Relaxed structures: Ag2HgSiS3Se

In Ag2HgSiS3Se, one Si atom in 4 was replaced by Al, Fe or In. All runs used one cell of 32 atoms, in which the atoms and the lattice relaxed.

Ag2HgSiS3Se (Cm), relaxed in r2SCAN (VASP):
{"group": "Cm", "cell": {"a": 8.053, "b": 7.897, "c": 7.033, "beta": 124.24}, "sites": [["Ag", "4b", 0.014, 0.2233, 0.0013], ["Hg", "2a", 0.4768, 0, 0.495], ["S", "2a", 0.3691, 0.5, 0.6931], ["S", "4b", 0.3846, 0.2838, 0.2593], ["Se", "2a", 0.3224, 0, 0.739], ["Si", "2a", 0.4788, 0.5, 0.4795]]}

Al substituting for Si in Ag2HgSiS3Se (Cm), 1 in 4, relaxed in r2SCAN (VASP):
32
Lattice="-8.0949 0 0.0028 4.0308 7.867 -5.8349 4.0308 -7.867 -5.8349" pbc="T T T"
Se 4.325 0 -10.221
S -0.229 0 -10.013
Hg 2.064 0 -8.993
Hg -1.813 -3.859 -8.555
Si 2.062 -3.919 -8.647
Al -1.977 0 -8.607
Hg -1.813 3.859 -8.555
Si 2.062 3.919 -8.647
S 1.957 -5.633 -7.364
S 1.937 -2.199 -7.399
S 1.937 2.199 -7.399
S 1.957 5.633 -7.364
S -2.067 -1.757 -7.214
S -2.067 1.757 -7.214
Ag 3.969 -6.047 -5.877
Ag 3.889 -1.741 -5.881
Ag 3.889 1.741 -5.881
Ag 3.969 6.047 -5.877
Ag -0.078 -5.645 -5.812
Ag -0.024 -2.257 -5.793
Ag -0.024 2.257 -5.793
Ag -0.078 5.645 -5.812
Se -3.731 -3.906 -4.305
Se 0.33 0 -4.325
Se -3.731 3.906 -4.305
S -4.277 0 -4.069
S -0.194 -3.953 -3.984
S -0.194 3.953 -3.984
Hg -1.884 0 -2.877
Si -6.003 0 -2.819
S -6.093 -1.698 -1.531
S -6.093 1.698 -1.531

Al substituting for Si in Ag2HgSiS3Se (Cm), 1 in 4, relaxed in PBEsol (VASP):
32
Lattice="-8.0383 0 0.0059 4.0049 7.8056 -5.7464 4.0049 -7.8056 -5.7464" pbc="T T T"
Se 4.269 0 -10.089
S -0.202 0 -9.884
Hg 2.051 0 -8.785
Si 2.05 -3.881 -8.515
Al -1.962 0 -8.486
Si 2.05 3.881 -8.515
Hg -1.824 -3.835 -8.437
Hg -1.824 3.835 -8.437
S 1.952 -5.6 -7.223
S 1.936 -2.164 -7.241
S 1.936 2.164 -7.241
S 1.952 5.6 -7.223
S -2.045 -1.756 -7.08
S -2.045 1.756 -7.08
Ag 3.951 -6.003 -5.8
Ag 3.89 -1.742 -5.785
Ag 3.89 1.742 -5.785
Ag 3.951 6.003 -5.8
Ag -0.072 -5.615 -5.745
Ag -0.026 -2.23 -5.706
Ag -0.026 2.23 -5.706
Ag -0.072 5.615 -5.745
Se -3.723 -3.887 -4.261
Se 0.305 0 -4.286
Se -3.723 3.887 -4.261
S -0.174 -3.934 -3.953
S -4.23 0 -4.032
S -0.174 3.934 -3.953
Si -5.965 0 -2.778
Hg -1.886 0 -2.824
S -6.05 -1.703 -1.481
S -6.05 1.703 -1.481

Fe substituting for Si in Ag2HgSiS3Se (Cm), 1 in 4, spin-polarized, relaxed in r2SCAN (VASP):
32
Lattice="-8.0514 0 -0.0047 4.0037 7.9156 -5.8223 4.0037 -7.9156 -5.8223" pbc="T T T"
Se 4.329 0 -10.15
S -0.251 0 -9.964
Hg 2.048 0 -8.979
Hg -1.892 -3.878 -8.558
Si 2.054 -3.935 -8.624
Hg -1.892 3.878 -8.558
Si 2.054 3.935 -8.624
Fe -1.97 0 -8.539
S 1.947 -5.664 -7.363
S 1.963 -2.209 -7.375
S 1.963 2.209 -7.375
S 1.947 5.664 -7.363
S -2.063 -1.777 -7.182
S -2.063 1.777 -7.182
Ag 3.943 -6.162 -5.886
Ag 3.943 6.162 -5.886
Ag -0.093 -5.761 -5.814
Ag -0.018 -2.246 -5.816
Ag 3.896 -1.886 -5.804
Ag 3.896 1.886 -5.804
Ag -0.018 2.246 -5.816
Ag -0.093 5.761 -5.814
Se -3.73 -4.017 -4.271
Se 0.324 0 -4.32
Se -3.73 4.017 -4.271
S -4.262 0 -4.116
S -0.204 -3.99 -4.023
S -0.204 3.99 -4.023
Hg -1.913 0 -2.922
Si -5.97 0 -2.837
S -6.052 -1.703 -1.551
S -6.052 1.703 -1.551

Fe substituting for Si in Ag2HgSiS3Se (Cm), 1 in 4, spin-polarized, relaxed in PBEsol (VASP):
32
Lattice="-8.0091 0 -0.0281 3.9657 7.8982 -5.6473 3.9657 -7.8982 -5.6473" pbc="T T T"
Se 4.291 0 -9.818
S -0.338 0 -9.651
Hg 1.977 0 -8.701
Si 2.032 -3.93 -8.369
Si 2.032 3.93 -8.369
Hg -1.935 -3.896 -8.339
Fe -2.01 0 -8.29
Hg -1.935 3.896 -8.339
S 1.921 -5.674 -7.111
S 1.948 -2.199 -7.12
S 1.948 2.199 -7.12
S 1.921 5.674 -7.111
S -2.069 -1.752 -7.016
S -2.069 1.752 -7.016
Ag 3.91 -6.177 -5.699
Ag -0.068 -2.201 -5.674
Ag -0.068 2.201 -5.674
Ag 3.91 6.177 -5.699
Ag -0.109 -5.796 -5.642
Ag 3.896 -1.928 -5.625
Ag 3.896 1.928 -5.625
Ag -0.109 5.796 -5.642
Se -3.724 -4.036 -4.199
Se 0.295 0 -4.234
Se -3.724 4.036 -4.199
S -4.224 0 -4.069
S -0.191 -3.975 -3.964
S -0.191 3.975 -3.964
Si -5.942 0 -2.792
Hg -1.928 0 -2.829
S -6.019 -1.706 -1.488
S -6.019 1.706 -1.488

In substituting for Si in Ag2HgSiS3Se (Cm), 1 in 4, relaxed in r2SCAN (VASP):
32
Lattice="-8.1322 0 -0.0025 4.0456 7.9121 -5.8754 4.0456 -7.9121 -5.8754" pbc="T T T"
Se 4.268 0 -10.439
S -0.161 0 -10.258
Hg 2.056 0 -9.153
Si 2.061 -3.907 -8.717
Si 2.061 3.907 -8.717
In -2.002 0 -8.631
Hg -1.776 -3.888 -8.543
Hg -1.776 3.888 -8.543
S 1.945 -5.645 -7.463
S 1.926 -2.172 -7.478
S 1.926 2.172 -7.478
S 1.945 5.645 -7.463
S -2.084 -1.902 -7.076
S -2.084 1.902 -7.076
Ag 3.96 -6.027 -6.015
Ag 3.96 6.027 -6.015
Ag -0.068 -5.613 -5.888
Ag 3.814 -1.834 -5.874
Ag 3.814 1.834 -5.874
Ag -0.068 5.613 -5.888
Ag 0.07 -2.321 -5.761
Ag 0.07 2.321 -5.761
Se -3.765 -3.98 -4.316
Se 0.333 0 -4.346
Se -3.765 3.98 -4.316
S -4.316 0 -4.137
S -0.18 -4.027 -3.97
S -0.18 4.027 -3.97
Hg -1.932 0 -2.966
Si -6.024 0 -2.854
S -6.107 -1.693 -1.563
S -6.107 1.693 -1.563

In substituting for Si in Ag2HgSiS3Se (Cm), 1 in 4, relaxed in PBEsol (VASP):
32
Lattice="-8.069 0 0.0012 4.0169 7.8525 -5.7845 4.0169 -7.8525 -5.7845" pbc="T T T"
Se 4.188 0 -10.296
S -0.129 0 -10.116
Hg 2.034 0 -8.896
Si 2.05 -3.869 -8.578
Si 2.05 3.869 -8.578
In -1.992 0 -8.526
Hg -1.801 -3.859 -8.432
Hg -1.801 3.859 -8.432
S 1.946 -5.616 -7.317
S 1.93 -2.143 -7.303
S 1.93 2.143 -7.303
S 1.946 5.616 -7.317
S -2.06 -1.888 -6.956
S -2.06 1.888 -6.956
Ag 3.952 -5.994 -5.932
Ag 3.952 5.994 -5.932
Ag -0.065 -5.592 -5.822
Ag 3.83 -1.838 -5.765
Ag 3.83 1.838 -5.765
Ag -0.065 5.592 -5.822
Ag 0.048 -2.291 -5.674
Ag 0.048 2.291 -5.674
Se -3.752 -3.97 -4.266
Se 0.308 0 -4.312
Se -3.752 3.97 -4.266
S -4.26 0 -4.101
S -0.159 -4.011 -3.941
S -0.159 4.011 -3.941
Hg -1.925 0 -2.903
Si -5.978 0 -2.819
S -6.057 -1.699 -1.519
S -6.057 1.699 -1.519
